Relaxed structures: SnSi2CGe2

In SnSi2CGe2, one Sn atom in 6 (next to 2 C and 2 Ge) was replaced by Al, Ga or Bi. All runs used one cell of 36 atoms, in which the atoms and the lattice relaxed.

SnSi2CGe2 (P1), relaxed in PBEsol:
36
Lattice="-1.7396 3.6921 7.4211 8.3386 -1.8466 0.0181 1.739 7.3849 -7.4216" pbc="T T T"
C 8.281 5.54 -6.13
Si 4.062 5.54 -5.048
Ge 5.512 7.386 -4.758
Sn 8.901 5.534 -3.79
Ge 2.377 5.534 -3.401
Sn 6.333 3.692 -2.309
Sn 6.333 7.384 -2.31
C 7.51 1.846 -1.901
C 7.51 5.538 -1.901
Si 2.924 1.846 -1.122
Si 2.924 5.539 -1.122
Si 2.924 9.231 -1.122
Ge 4.305 0 -0.756
Ge 4.305 3.693 -0.756
Ge 4.305 7.385 -0.757
Si 7.996 1.847 -0.025
Si 7.996 5.539 -0.026
Si 7.996 9.231 -0.026
Ge 1.073 1.847 0.341
Ge 1.073 5.539 0.341
Ge 1.072 9.231 0.341
Si 5.615 0.002 1.194
Si 5.615 3.694 1.194
Si 5.614 7.386 1.194
C 6.542 1.848 1.291
C 6.542 5.54 1.291
Si 2.323 1.847 2.374
Si 2.322 5.539 2.374
Ge 3.773 3.693 2.664
Ge 3.773 7.386 2.664
Sn 7.161 1.842 3.631
Sn 7.161 5.534 3.631
Ge 0.638 1.841 4.021
Ge 0.638 5.534 4.021
Sn 4.594 3.692 5.112
C 5.771 1.846 5.52

Al substituting for Sn (next to 2 C and 2 Ge) in SnSi2CGe2 (P1), 1 in 6, relaxed in r2SCAN:
36
Lattice="-1.7166 3.7035 7.3322 8.3324 -1.8515 0.0418 1.7165 7.4045 -7.331" pbc="T T T"
C 8.269 5.558 -6.009
Si 4.025 5.55 -4.981
Ge 5.431 7.408 -4.676
Sn 8.989 5.604 -3.711
Ge 2.354 5.544 -3.345
Sn 6.352 3.702 -2.281
Sn 6.357 7.417 -2.287
C 7.51 1.844 -1.853
C 7.526 5.557 -1.889
Si 2.939 1.843 -1.138
Si 2.962 5.55 -1.093
Si 2.939 9.269 -1.139
Ge 4.32 3.686 -0.753
Ge 4.316 7.42 -0.764
Ge 4.317 0.002 -0.725
Si 8.017 9.263 -0.062
Si 8.021 5.554 -0.002
Si 8 1.846 0.054
Ge 1.094 1.848 0.326
Ge 1.089 5.551 0.336
Ge 1.087 9.263 0.314
Si 5.589 0.018 1.236
Si 5.59 3.683 1.224
Si 5.579 7.408 1.211
C 6.547 5.55 1.336
C 6.574 1.851 1.444
Si 2.279 1.858 2.383
Si 2.276 5.552 2.387
Ge 3.722 3.71 2.634
Ge 3.725 7.396 2.652
Al 7.049 1.856 3.589
Sn 7.252 5.497 3.652
Ge 0.554 2.084 3.96
Ge 0.553 5.327 3.966
Sn 4.619 3.693 5.047
C 5.869 1.857 5.36

Al substituting for Sn (next to 2 C and 2 Ge) in SnSi2CGe2 (P1), 1 in 6, relaxed in PBEsol:
36
Lattice="-1.7114 3.6866 7.3061 8.3321 -1.8429 0.0475 1.7111 7.3695 -7.3044" pbc="T T T"
C 8.267 5.532 -5.987
Si 4.034 5.521 -4.97
Ge 5.446 7.373 -4.668
Sn 8.98 5.592 -3.696
Ge 2.355 5.514 -3.336
Sn 6.362 3.685 -2.264
Sn 6.348 7.379 -2.265
C 7.528 5.534 -1.879
C 7.511 1.832 -1.837
Si 2.925 1.836 -1.124
Si 2.949 5.522 -1.078
Si 2.924 9.227 -1.127
Ge 4.305 0.002 -0.698
Ge 4.317 3.668 -0.741
Ge 4.303 7.387 -0.736
Si 7.999 9.22 -0.057
Si 8.009 5.529 0.002
Si 7.988 1.835 0.061
Ge 1.082 1.837 0.334
Ge 1.076 5.525 0.344
Ge 1.074 9.222 0.32
Si 5.627 0.015 1.237
Si 5.628 3.67 1.218
Si 5.62 7.372 1.213
C 6.549 5.523 1.329
C 6.567 1.843 1.434
Si 2.294 1.851 2.372
Si 2.289 5.528 2.377
Ge 3.745 3.694 2.61
Ge 3.749 7.36 2.636
Al 6.991 1.849 3.564
Sn 7.244 5.454 3.644
Ge 0.563 2.123 3.942
Ge 0.564 5.254 3.951
Sn 4.614 3.68 5.039
C 5.86 1.85 5.347

Ga substituting for Sn (next to 2 C and 2 Ge) in SnSi2CGe2 (P1), 1 in 6, relaxed in r2SCAN:
36
Lattice="-1.7182 3.7048 7.3396 8.3349 -1.8522 0.0408 1.7177 7.4066 -7.3382" pbc="T T T"
C 8.269 5.562 -6.011
Si 4.029 5.555 -4.985
Ge 5.437 7.414 -4.68
Sn 8.98 5.594 -3.716
Ge 2.356 5.546 -3.349
Sn 6.348 3.703 -2.285
Sn 6.358 7.423 -2.291
C 7.511 1.845 -1.867
C 7.523 5.559 -1.892
Si 2.938 1.842 -1.136
Si 2.959 5.551 -1.095
Si 2.94 9.272 -1.134
Ge 4.318 3.688 -0.752
Ge 4.316 7.419 -0.767
Ge 4.318 0.002 -0.73
Si 8.005 1.846 0.037
Si 8.02 5.555 -0.004
Si 8.02 9.266 -0.046
Ge 1.094 1.851 0.328
Ge 1.087 5.553 0.334
Ge 1.087 9.265 0.319
Si 5.589 0.027 1.235
Si 5.591 3.675 1.223
Si 5.578 7.41 1.21
C 6.546 5.549 1.335
C 6.562 1.851 1.412
Si 2.281 1.861 2.384
Si 2.28 5.549 2.385
Ge 3.727 3.708 2.639
Ge 3.725 7.399 2.653
Ga 7.121 1.855 3.614
Sn 7.246 5.51 3.645
Ge 0.555 2.039 3.967
Ge 0.556 5.373 3.969
Sn 4.62 3.69 5.05
C 5.845 1.858 5.389

Ga substituting for Sn (next to 2 C and 2 Ge) in SnSi2CGe2 (P1), 1 in 6, relaxed in PBEsol:
36
Lattice="-1.7126 3.6893 7.3117 8.3364 -1.8445 0.0473 1.712 7.3745 -7.3098" pbc="T T T"
C 8.269 5.538 -5.991
Si 4.036 5.528 -4.974
Ge 5.449 7.38 -4.67
Sn 8.976 5.578 -3.699
Ge 2.361 5.518 -3.337
Sn 6.354 3.688 -2.267
Sn 6.352 7.387 -2.271
C 7.526 5.537 -1.882
C 7.509 1.834 -1.846
Si 2.928 1.835 -1.122
Si 2.949 5.525 -1.078
Si 2.927 9.232 -1.122
Ge 4.308 0.001 -0.701
Ge 4.316 3.67 -0.735
Ge 4.308 7.388 -0.741
Si 7.993 1.837 0.05
Si 8.01 5.532 0
Si 8.007 9.227 -0.048
Ge 1.083 1.841 0.334
Ge 1.073 5.53 0.341
Ge 1.073 9.226 0.322
Si 5.626 0.02 1.238
Si 5.627 3.666 1.222
Si 5.618 7.378 1.212
C 6.549 5.525 1.33
C 6.561 1.844 1.417
Si 2.296 1.854 2.371
Si 2.292 5.53 2.373
Ge 3.746 3.696 2.615
Ge 3.749 7.367 2.636
Ga 7.074 1.848 3.59
Sn 7.239 5.474 3.641
Ge 0.564 2.07 3.948
Ge 0.565 5.313 3.953
Sn 4.614 3.679 5.04
C 5.842 1.852 5.363

Bi substituting for Sn (next to 2 C and 2 Ge) in SnSi2CGe2 (P1), 1 in 6, relaxed in r2SCAN:
36
Lattice="-1.7493 3.6956 7.5198 8.3477 -1.8486 0.0096 1.7493 7.3961 -7.5222" pbc="T T T"
Si 9.724 5.556 -7.397
C 8.281 5.562 -6.077
Si 4.1 5.576 -5.111
Ge 5.537 7.455 -4.799
Sn 8.941 5.572 -3.805
Ge 2.401 5.567 -3.462
Sn 6.346 3.685 -2.379
Sn 6.325 7.416 -2.292
C 7.584 1.841 -2.097
C 7.526 5.55 -1.932
Si 2.932 5.553 -1.172
Si 2.937 1.847 -1.137
Si 2.927 9.24 -1.132
Ge 4.299 -0.007 -0.77
Ge 4.312 3.71 -0.797
Ge 4.303 7.392 -0.741
Si 8.009 1.845 -0.195
Si 8.042 5.543 -0.032
Ge 1.076 1.869 0.337
Ge 1.091 5.514 0.308
Ge 1.091 9.257 0.37
C 6.509 1.852 0.937
Si 5.625 3.621 1.133
Si 5.602 0.092 1.171
Si 5.585 7.385 1.24
C 6.575 5.527 1.308
Si 2.296 1.875 2.407
Si 2.335 5.488 2.382
Ge 3.823 3.653 2.701
Ge 3.73 7.377 2.7
Sn 7.262 5.513 3.599
Bi 7.013 1.846 3.769
Ge 0.652 1.869 4.108
Ge 0.683 5.494 4.084
Sn 4.584 3.689 5.199
C 5.681 1.854 5.852

Bi substituting for Sn (next to 2 C and 2 Ge) in SnSi2CGe2 (P1), 1 in 6, relaxed in PBEsol:
36
Lattice="-1.7515 3.6775 7.5022 8.336 -1.8396 0.0045 1.7515 7.3602 -7.5048" pbc="T T T"
Si 9.7 5.53 -7.38
C 8.266 5.538 -6.061
Si 4.111 5.552 -5.109
Ge 5.553 7.422 -4.79
Sn 8.916 5.552 -3.799
Ge 2.405 5.543 -3.465
Sn 6.337 3.668 -2.369
Sn 6.311 7.381 -2.28
C 7.575 1.833 -2.1
C 7.515 5.525 -1.932
Si 2.917 5.526 -1.171
Si 2.921 1.833 -1.136
Si 2.906 9.198 -1.132
Ge 4.29 -0.008 -0.751
Ge 4.301 3.69 -0.785
Ge 4.287 7.358 -0.725
Si 7.996 1.837 -0.21
Si 8.019 5.516 -0.041
Ge 1.067 1.859 0.337
Ge 1.083 5.487 0.311
Ge 1.079 9.213 0.375
C 6.505 1.842 0.935
Si 5.645 3.615 1.131
Si 5.622 0.077 1.175
Si 5.601 7.35 1.237
C 6.563 5.5 1.293
Si 2.304 1.868 2.387
Si 2.342 5.455 2.365
Ge 3.842 3.633 2.69
Ge 3.738 7.339 2.69
Sn 7.239 5.48 3.579
Bi 6.965 1.835 3.727
Ge 0.655 1.87 4.084
Ge 0.683 5.453 4.062
Sn 4.57 3.672 5.193
C 5.666 1.845 5.833
